Relaxed structures: Na2PdC2

In strained Na2PdC2, one C atom in 12 was replaced by B or Ga. All runs used one cell of 30 atoms, in which the atoms and the lattice normal to the strained plane relaxed.

Na2PdC2 (P-3m1), under -2% of biaxial strain in the (0001) plane (on the ordered crystal's own axes), relaxed in PBEsol (VASP):
{"group": "P-3m1", "cell": {"a": 4.37, "c": 5.228}, "sites": [["C", "2c", 0, 0, 0.3788], ["Na", "2d", "1/3", "2/3", 0.7181], ["Pd", "1a", 0, 0, 0]]}

B substituting for C in Na2PdC2 (P-3m1), under -2% of biaxial strain in the (0001) plane (on the ordered crystal's own axes), 1 in 12, spin-polarized, relaxed in PBEsol (VASP):
{"group": "P31m", "cell": {"a": 7.568, "c": 10.506}, "sites": [["B", "1a", 0, 0, 0.3097], ["C", "1a", 0, 0, 0.1766], ["C", "1a", 0, 0, 0.6875], ["C", "1a", 0, 0, 0.8084], ["C", "2b", "1/3", "2/3", 0.191], ["C", "2b", "1/3", "2/3", 0.3117], ["C", "2b", "1/3", "2/3", 0.691], ["C", "2b", "1/3", "2/3", 0.8119], ["Na", "3c", 0, 0.3365, 0.8607], ["Na", "3c", 0, 0.3399, 0.3595], ["Na", "3c", 0, 0.6658, 0.6395], ["Na", "3c", 0, 0.6685, 0.1428], ["Pd", "1a", 0, 0, 0.4995], ["Pd", "1a", 0, 0, 0.9939], ["Pd", "2b", "1/3", "2/3", 0.0014], ["Pd", "2b", "1/3", "2/3", 0.5015]]}

Ga substituting for C in Na2PdC2 (P-3m1), under -2% of biaxial strain in the (0001) plane (on the ordered crystal's own axes), 1 in 12, spin-polarized, relaxed in PBEsol (VASP):
30
Lattice="-6.5543 -3.7841 0.0143 6.5543 -3.7841 -0.0073 -0.018 -0.0101 10.4557" pbc="T T T"
Pd -2.228 -3.783 0.059
Pd 2.151 -3.798 0.052
Na 2.332 -6.206 1.449
C 5.539 -4.356 1.409
Na -0.034 -2.769 1.463
Na 4.127 -2.406 1.454
C 2.108 -3.803 2.048
C -2.253 -3.818 2.055
Ga 0.068 -7.515 2.779
C -2.249 -3.787 3.321
C 2.136 -3.816 3.314
Na 4.285 -5.079 3.689
Na 2.321 -1.378 3.949
Na -0.046 -4.849 3.957
Pd 0.142 -7.472 5.202
Pd 2.206 -3.817 5.299
Pd -2.216 -3.726 5.307
Na -2.136 -6.301 6.704
Na 0.018 -2.461 6.697
Na 2.246 -6.256 6.92
C 0.068 -7.514 7.184
C 2.224 -3.758 7.271
C -2.157 -3.74 7.279
C 0.164 -7.458 8.452
C 2.204 -3.791 8.538
C -2.195 -3.74 8.545
Na -0.036 -4.965 8.996
Na 2.223 -1.308 8.987
Na 4.426 -4.996 9.189
Pd 0.061 -7.517 10.451
